Orthorhombic Ti2NbMoS8 from first principles

Ti2NbMoS8 was modelled from Ti2VMoTe8 (Pmm2; itself made from MoTe2 by substitution) by replacing Te by S, then replacing V by Nb.

Method
r2SCAN+rVV10: meta-GGA DFT (VASP), gave the structure
rev-vdW-DF2: plane-wave DFT (VASP), relaxed for itself

Computing times, on virtual CPUs of a shared Intel Xeon server
Method | k-points | One run
r2SCAN+rVV10 (VASP) | 9×3×5 | 3.8 min on 8 CPUs
rev-vdW-DF2 (VASP) | 9×3×5 | 2.2 min on 8 CPUs
One run is the wall time to compute the 12-atom cell from scratch, at fixed geometry with those k-points, plus any analysis of its bands, orbitals and charges, which differs between methods.

The formation energy's elemental references include the S8 molecule. Optical values are for the mean permittivity over polarisations, from direct transitions, broadened by 0.1 eV or more, and lack excitons, local fields and phonons. They have a k-mesh of their own (12×4×8), which can leave them a few per cent off. Free electrons have Gaussian fillings of 0.2 eV here, and an assumed damping of 0.1 eV. In tests on known metals, the reflectance of orange or red light was typically 5 points off, but up to 30 in coloured ones such as copper and gold. In tests on known crystals, the index and extinction at 193 nm were typically 0.1 off, and at times 0.6. The density of states is a broadened average over interpolated bands, and can be 20% or more from the value at the Fermi level itself.

Properties
Property | r2SCAN+rVV10 | rev-vdW-DF2
Formation energy (eV/atom) | −1.284 | −1.215
Volume per atom (Å³) | 19.14 | 18.72
Reflectance at 589 nm (%) | 31.0 | 33.0
Refractive index at 589 nm | 3.36 | 3.43
Extinction coefficient at 193 nm | 2.20 | 1.94
Density of states within 0.4 eV of E_F (states/eV per atom) | 0.38 | 0.50

It has no band gap in r2SCAN+rVV10, and the states at the Fermi level are mainly Mo d, Nb d and S p. The tight-binding model GFN1-xTB has no result, as it relaxes the crystal to another structure.

Structure
data_Ti2NbMoS8
_symmetry_space_group_name_H-M 'Pmm2'
_symmetry_Int_Tables_number 25
_cell_length_a 3.3
_cell_length_b 12.169
_cell_length_c 5.721
_cell_angle_alpha 90
_cell_angle_beta 90
_cell_angle_gamma 90
loop_
_atom_site_label
_atom_site_fract_x
_atom_site_fract_y
_atom_site_fract_z
Ti1 0 0.5 0.8326
Ti2 0.5 0.5 0.3325
Nb1 0 0 0.1724
Mo1 0.5 0 0.6643
S1 0.5 0.3764 0.6659
S2 0 0.1243 0.8288
S3 0 0.3764 0.1658
S4 0.5 0.1271 0.3387